Relaxed structures: LaSbN2Br2

In LaSbN2Br2, every Br atom was replaced by Cl or I. Each began in the structure of LaSbN2Br2, and the atoms and the lattice relaxed within its symmetry.

LaSbN2Cl2 (Pmm2), held on the lattice of LaSbN2Br2, relaxed in PBE+D3(BJ) (VASP):
{"group": "Pmm2", "cell": {"a": 3.764, "b": 4.138, "c": 9.184}, "sites": [["Cl", "1a", 0, 0, 0.359], ["Cl", "1d", 0.5, 0.5, 0.6746], ["La", "1c", 0.5, 0, 0.1334], ["N", "1a", 0, 0, 0.9347], ["N", "1d", 0.5, 0.5, 0.0126], ["Sb", "1b", 0, 0.5, 0.8857]]}
